Crystal record: Sc4InYN6 (Cm)

This crystal was built from Sc4InAlN6 (Cm; itself made from ScN by substitution) by replacing Al by Y.

How was it computed?
We optimised the atoms and lattice with plane-wave PBEsol in VASP, keeping the symmetry. We then ran TPSS (VASP) on the result. For comparison we relaxed it with the machine-learned potential PET-OMAD-S.

Computing times, on virtual CPUs of a shared server
Method | k-points | One run
PBEsol (VASP) | 8×8×3 | 2.9 min on 4 CPUs
TPSS (VASP) | 8×8×3 | 6.1 min on 6 CPUs
PET-OMAD-S | n/a | under 1 s on 1 CPU
One run is the wall time to compute the 12-atom cell from scratch, at fixed geometry with those k-points, plus any analysis of its bands, orbitals and charges, which differs between methods.

What does the calculation predict?
Property | Method and value
Band gap (eV) | PBEsol gives 0.44, TPSS gives 0.54
Formation energy (eV/atom) | PBEsol gives −1.641, PET-OMAD-S gives −1.646
Volume per atom (Å³) | PBEsol gives 11.95, PET-OMAD-S gives 11.90
Bulk modulus (GPa) | PET-OMAD-S gives 186
Harmonic-mean electron mass (m_e) | PBEsol gives 0.294
Harmonic-mean hole mass (m_e) | PBEsol gives 0.48

In PBEsol the gap is indirect; the valence edge is mainly N p; the conduction edge is mainly Sc d and Y d.

What is known of its stability?
At 0 K, PET-OMAD-S finds no imaginary vibration in a supercell of 48 atoms.

Where are the atoms?
The crystal is monoclinic (Cm). Its primitive cell in extended XYZ format, in Å:
12
Lattice="-5.3582 -1.6193 0.0122 -5.3582 1.6193 0.0122 3.9159 0 -8.2748" pbc="T T T"
N 2.958 0 -6.258
N -4.92 0 -4.847
N -1.85 0 -3.471
N 0.87 0 -2.043
N -6.764 0 -0.619
N 0.025 0 -7.506
Y -2.927 0 -1.374
Sc 3.898 0 -8.238
Sc -3.878 0 -6.853
Sc -0.95 0 -5.528
Sc -5.834 0 -2.774
In 1.96 0 -4.176

Y has 6 N at 2.34 to 2.36 Å; Sc has 6 N at 2.19 to 2.35 Å; In has 6 N at 2.31 to 2.40 Å.